Relaxed structures: YAlSi

Films of YAlSi with (10-10) faces were cut to different thicknesses. Each has the bulk's composition, and bare surfaces. Indices refer to the conventional cell of the ordered crystal (P-62m). The in-plane lattice was held at the bulk's, and all atoms relaxed.

YAlSi (P-62m), relaxed in r2SCAN:
{"group": "P-62m", "cell": {"a": 7.006, "c": 4.126}, "sites": [["Al", "3g", 0, 0.2534, 0.5], ["Si", "1a", 0, 0, 0], ["Si", "2d", "1/3", "2/3", 0.5], ["Y", "3f", 0, 0.6094, 0]]}

YAlSi (P-62m), relaxed in PBEsol:
{"group": "P-62m", "cell": {"a": 6.973, "c": 4.064}, "sites": [["Al", "3g", 0, 0.2556, 0.5], ["Si", "1a", 0, 0, 0], ["Si", "2d", "1/3", "2/3", 0.5], ["Y", "3f", 0, 0.6091, 0]]}

YAlSi (P-62m), relaxed in r2SCAN+SOC:
{"group": "P-62m", "cell": {"a": 7.006, "c": 4.125}, "sites": [["Al", "3g", 0, 0.2534, 0.5], ["Si", "1a", 0, 0, 0], ["Si", "2d", "1/3", "2/3", 0.5], ["Y", "3f", 0, 0.6093, 0]]}

The (10-10) surface of YAlSi (P-62m), 6.0 Å film, relaxed in r2SCAN:
9
Lattice="7.0051 0 0 0 4.1267 0 0 0 17.7196" pbc="T T F"
Y 4.95 0 6.417
Si 6.882 2.063 6.879
Al 2.653 2.063 7.363
Y 0.712 0 8.86
Si 3.543 0 8.86
Al 5.302 2.063 8.86
Al 2.653 2.063 10.357
Si 6.882 2.063 10.84
Y 4.95 0 11.303

The (10-10) surface of YAlSi (P-62m), 6.0 Å film, relaxed in PBEsol:
9
Lattice="6.9726 0 0 0 4.064 0 0 0 17.7196" pbc="T T F"
Y 4.928 0 6.44
Si 6.865 2.032 6.879
Al 2.621 2.032 7.335
Y 0.715 0 8.86
Si 3.515 0 8.86
Al 5.292 2.032 8.86
Al 2.621 2.032 10.384
Si 6.865 2.032 10.841
Y 4.928 0 11.279

The (10-10) surface of YAlSi (P-62m), 6.0 Å film, relaxed in r2SCAN+SOC:
9
Lattice="7.0058 0 0 0 4.1254 0 0 0 17.7196" pbc="T T F"
Y 4.95 0 6.417
Si 6.883 2.063 6.879
Al 2.653 2.063 7.361
Y 0.712 0 8.86
Si 3.543 0 8.86
Al 5.302 2.063 8.86
Al 2.653 2.063 10.358
Si 6.883 2.063 10.84
Y 4.95 0 11.303

The (10-10) surface of YAlSi (P-62m), 12.1 Å film, relaxed in r2SCAN:
18
Lattice="7.0051 0 0 0 4.1267 0 0 0 23.7569" pbc="T T F"
Y 4.953 0 6.42
Si 6.895 2.063 6.902
Al 2.608 2.063 7.265
Y 0.754 0 8.837
Si 3.567 0 8.824
Al 5.262 2.063 8.855
Al 2.636 2.063 10.325
Si 6.981 2.063 10.902
Y 4.872 0 11.263
Y 1.37 0 12.494
Si 3.478 2.063 12.855
Al 6.139 2.063 13.432
Si 0.065 0 14.933
Y 4.257 0 14.92
Al 1.76 2.063 14.902
Al 6.111 2.063 16.492
Si 3.392 2.063 16.855
Y 1.45 0 17.337

The (10-10) surface of YAlSi (P-62m), 12.1 Å film, relaxed in PBEsol:
18
Lattice="6.9726 0 0 0 4.064 0 0 0 23.7569" pbc="T T F"
Y 4.926 0 6.467
Si 6.866 2.032 6.912
Al 2.58 2.032 7.257
Si 3.525 0 8.846
Y 0.746 0 8.853
Al 5.258 2.032 8.873
Al 2.619 2.032 10.348
Si 6.963 2.032 10.903
Y 4.867 0 11.259
Y 1.38 0 12.498
Si 3.477 2.032 12.853
Al 6.106 2.032 13.409
Si 0.039 0 14.911
Y 4.232 0 14.904
Al 1.772 2.032 14.883
Al 6.066 2.032 16.5
Si 3.379 2.032 16.845
Y 1.439 0 17.29

The (10-10) surface of YAlSi (P-62m), 12.1 Å film, relaxed in r2SCAN+SOC:
18
Lattice="7.0058 0 0 0 4.1254 0 0 0 23.7569" pbc="T T F"
Y 4.954 0 6.419
Si 6.897 2.063 6.9
Al 2.609 2.063 7.262
Y 0.754 0 8.835
Si 3.566 0 8.822
Al 5.263 2.063 8.854
Al 2.635 2.063 10.325
Si 6.981 2.063 10.9
Y 4.872 0 11.261
Y 1.369 0 12.496
Si 3.478 2.063 12.857
Al 6.138 2.063 13.432
Si 0.063 0 14.935
Y 4.257 0 14.922
Al 1.761 2.063 14.903
Al 6.112 2.063 16.494
Si 3.394 2.063 16.857
Y 1.451 0 17.337

The (10-10) surface of YAlSi (P-62m), 18.1 Å film, relaxed in r2SCAN:
27
Lattice="7.0051 0 0 0 4.1267 0 0 0 29.7941" pbc="T T F"
Y 4.972 0 6.401
Si 6.914 2.063 6.878
Al 2.621 2.063 7.228
Y 0.766 0 8.818
Si 3.563 0 8.782
Al 5.279 2.063 8.841
Al 2.634 2.063 10.325
Si 6.99 2.063 10.868
Y 4.852 0 11.236
Y 1.367 0 12.541
Si 3.49 2.063 12.855
Al 6.101 2.063 13.371
Y 4.246 0 14.897
Si 6.985 0 14.897
Al 1.754 2.063 14.897
Al 6.101 2.063 16.423
Si 3.49 2.063 16.939
Y 1.367 0 17.253
Y 4.852 0 18.558
Si 6.99 2.063 18.926
Al 2.634 2.063 19.469
Y 0.766 0 20.976
Si 3.563 0 21.012
Al 5.279 2.063 20.953
Al 2.621 2.063 22.566
Si 6.914 2.063 22.916
Y 4.972 0 23.394

The (10-10) surface of YAlSi (P-62m), 18.1 Å film, relaxed in PBEsol:
27
Lattice="6.9726 0 0 0 4.064 0 0 0 29.7941" pbc="T T F"
Y 4.938 0 6.459
Si 6.879 2.032 6.903
Al 2.589 2.032 7.235
Y 0.752 0 8.846
Si 3.52 0 8.822
Al 5.265 2.032 8.87
Al 2.613 2.032 10.356
Si 6.963 2.032 10.885
Y 4.84 0 11.245
Y 1.372 0 12.544
Si 3.483 2.032 12.866
Al 6.076 2.032 13.362
Si 0 0 14.897
Y 4.236 0 14.897
Al 1.774 2.032 14.897
Al 6.076 2.032 16.432
Si 3.483 2.032 16.928
Y 1.372 0 17.25
Y 4.84 0 18.549
Si 6.963 2.032 18.91
Al 2.613 2.032 19.438
Y 0.752 0 20.948
Al 5.265 2.032 20.924
Si 3.52 0 20.972
Al 2.589 2.032 22.56
Si 6.879 2.032 22.891
Y 4.938 0 23.335

The (10-10) surface of YAlSi (P-62m), 18.1 Å film, relaxed in r2SCAN+SOC:
27
Lattice="7.0058 0 0 0 4.1254 0 0 0 29.7941" pbc="T T F"
Y 4.973 0 6.4
Si 6.915 2.063 6.877
Al 2.62 2.063 7.228
Y 0.765 0 8.818
Si 3.561 0 8.781
Al 5.279 2.063 8.84
Al 2.634 2.063 10.324
Si 6.991 2.063 10.868
Y 4.853 0 11.235
Y 1.368 0 12.54
Si 3.491 2.063 12.856
Al 6.103 2.063 13.37
Y 4.246 0 14.897
Si 6.985 0 14.897
Al 1.754 2.063 14.897
Al 6.103 2.063 16.424
Si 3.491 2.063 16.938
Y 1.368 0 17.254
Y 4.853 0 18.559
Si 6.991 2.063 18.926
Al 2.634 2.063 19.47
Y 0.765 0 20.976
Si 3.561 0 21.014
Al 5.279 2.063 20.954
Al 2.62 2.063 22.566
Si 6.915 2.063 22.917
Y 4.973 0 23.394
